Relaxed structures: Li3Pb

In Li3Pb, every Pb atom was replaced by Ge, Ag or In. Each began in the structure of Li3Pb, and the atoms and the lattice relaxed within its symmetry.

Li3Pb (Fm-3m), relaxed in PBEsol (GPAW):
{"group": "Fm-3m", "cell": {"a": 6.633}, "sites": [["Li", "4b", 0, 0, 0.5], ["Li", "8c", 0.25, 0.25, 0.25], ["Pb", "4a", 0, 0, 0]]}

Li3Pb (Fm-3m), relaxed in PBE (VASP):
{"group": "Fm-3m", "cell": {"a": 6.723}, "sites": [["Li", "4b", 0, 0, 0.5], ["Li", "8c", 0.25, 0.25, 0.25], ["Pb", "4a", 0, 0, 0]]}

Li3Pb (Fm-3m), relaxed in r2SCAN+D3(BJ) (GPAW):
{"group": "Fm-3m", "cell": {"a": 6.589}, "sites": [["Li", "4b", 0, 0, 0.5], ["Li", "8c", 0.25, 0.25, 0.25], ["Pb", "4a", 0, 0, 0]]}

Li3Ge (Fm-3m), relaxed in PBEsol (GPAW) (doubtful):
{"group": "Fm-3m", "cell": {"a": 6.203}, "sites": [["Ge", "4a", 0, 0, 0], ["Li", "4b", 0, 0, 0.5], ["Li", "8c", 0.25, 0.25, 0.25]]}

Li3Ge (Fm-3m), relaxed in r2SCAN+D3(BJ) (GPAW):
{"group": "Fm-3m", "cell": {"a": 6.143}, "sites": [["Ge", "4a", 0, 0, 0], ["Li", "4b", 0, 0, 0.5], ["Li", "8c", 0.25, 0.25, 0.25]]}

Li3Ag (Fm-3m), relaxed in PBEsol (GPAW):
{"group": "Fm-3m", "cell": {"a": 6.401}, "sites": [["Ag", "4a", 0, 0, 0], ["Li", "4b", 0, 0, 0.5], ["Li", "8c", 0.25, 0.25, 0.25]]}

Li3Ag (Fm-3m), relaxed in PBE (VASP):
{"group": "Fm-3m", "cell": {"a": 6.469}, "sites": [["Ag", "4a", 0, 0, 0], ["Li", "4b", 0, 0, 0.5], ["Li", "8c", 0.25, 0.25, 0.25]]}

Li3Ag (Fm-3m), relaxed in r2SCAN+D3(BJ) (GPAW):
{"group": "Fm-3m", "cell": {"a": 6.359}, "sites": [["Ag", "4a", 0, 0, 0], ["Li", "4b", 0, 0, 0.5], ["Li", "8c", 0.25, 0.25, 0.25]]}

Li3In (Fm-3m), relaxed in PBEsol (GPAW):
{"group": "Fm-3m", "cell": {"a": 6.588}, "sites": [["In", "4a", 0, 0, 0], ["Li", "4b", 0, 0, 0.5], ["Li", "8c", 0.25, 0.25, 0.25]]}

Li3In (Fm-3m), relaxed in PBE (VASP):
{"group": "Fm-3m", "cell": {"a": 6.662}, "sites": [["In", "4a", 0, 0, 0], ["Li", "4b", 0, 0, 0.5], ["Li", "8c", 0.25, 0.25, 0.25]]}

Li3In (Fm-3m), relaxed in r2SCAN+D3(BJ) (GPAW):
{"group": "Fm-3m", "cell": {"a": 6.563}, "sites": [["In", "4a", 0, 0, 0], ["Li", "4b", 0, 0, 0.5], ["Li", "8c", 0.25, 0.25, 0.25]]}

Li3Ge (Fm-3m), held on the lattice of Li3Pb, relaxed in PBEsol (GPAW):
{"group": "Fm-3m", "cell": {"a": 6.633}, "sites": [["Ge", "4a", 0, 0, 0], ["Li", "4b", 0, 0, 0.5], ["Li", "8c", 0.25, 0.25, 0.25]]}

Li3Ge (Fm-3m), held on the lattice of Li3Pb, relaxed in PBE (VASP):
{"group": "Fm-3m", "cell": {"a": 6.723}, "sites": [["Ge", "4a", 0, 0, 0], ["Li", "4b", 0, 0, 0.5], ["Li", "8c", 0.25, 0.25, 0.25]]}

Li3Ge (Fm-3m), held on the lattice of Li3Pb, relaxed in r2SCAN+D3(BJ) (GPAW):
{"group": "Fm-3m", "cell": {"a": 6.589}, "sites": [["Ge", "4a", 0, 0, 0], ["Li", "4b", 0, 0, 0.5], ["Li", "8c", 0.25, 0.25, 0.25]]}
